Relaxed structures: BaCaAu2Ag2

In BaCaAu2Ag2, a fraction x of the Ba atoms was replaced by Sr. Every composition used one cell of 12 atoms with 2 of these sites, and the atoms and the lattice relaxed.

BaCaAu2Ag2 (C2/m), relaxed in r2SCAN:
{"group": "C2/m", "cell": {"a": 8.282, "b": 4.785, "c": 7.792, "beta": 90.01}, "sites": [["Ag", "4i", 0.1667, 0.5, 0.698], ["Au", "4i", 0.1667, 0.5, 0.2918], ["Ba", "2a", 0, 0, 0], ["Ca", "2c", 0, 0, 0.5]]}

BaCaAu2Ag2 (C2/m), relaxed in PBEsol:
{"group": "C2/m", "cell": {"a": 8.211, "b": 4.743, "c": 7.624, "beta": 90.0}, "sites": [["Ag", "4i", 0.1667, 0.5, 0.6976], ["Au", "4i", 0.1667, 0.5, 0.2922], ["Ba", "2a", 0, 0, 0], ["Ca", "2c", 0, 0, 0.5]]}

BaSrCa2Au4Ag4 (C2/m), relaxed in PBEsol:
{"group": "C2/m", "cell": {"a": 17.052, "b": 4.719, "c": 8.186, "beta": 118.59}, "sites": [["Ag", "4i", 0.1435, 0.5, 0.978], ["Ag", "4i", 0.1511, 0, 0.4833], ["Au", "4i", 0.1417, 0.5, 0.3075], ["Au", "4i", 0.1443, 0, 0.8116], ["Ba", "2d", 0, 0.5, 0.5], ["Ca", "4i", 0.2488, 0, 0.2458], ["Sr", "2a", 0, 0, 0]]}

SrCaAu2Ag2 (C2/m), relaxed in r2SCAN:
{"group": "C2/m", "cell": {"a": 8.192, "b": 4.738, "c": 7.512, "beta": 90.0}, "sites": [["Ag", "4i", 0.1668, 0.5, 0.2822], ["Au", "4i", 0.1668, 0.5, 0.7239], ["Ca", "2c", 0, 0, 0.5], ["Sr", "2a", 0, 0, 0]]}

SrCaAu2Ag2 (C2/m), relaxed in PBEsol:
{"group": "C2/m", "cell": {"a": 8.148, "b": 4.703, "c": 7.335, "beta": 90.0}, "sites": [["Ag", "4i", 0.1667, 0.5, 0.2844], ["Au", "4i", 0.1666, 0.5, 0.7219], ["Ca", "2c", 0, 0, 0.5], ["Sr", "2a", 0, 0, 0]]}
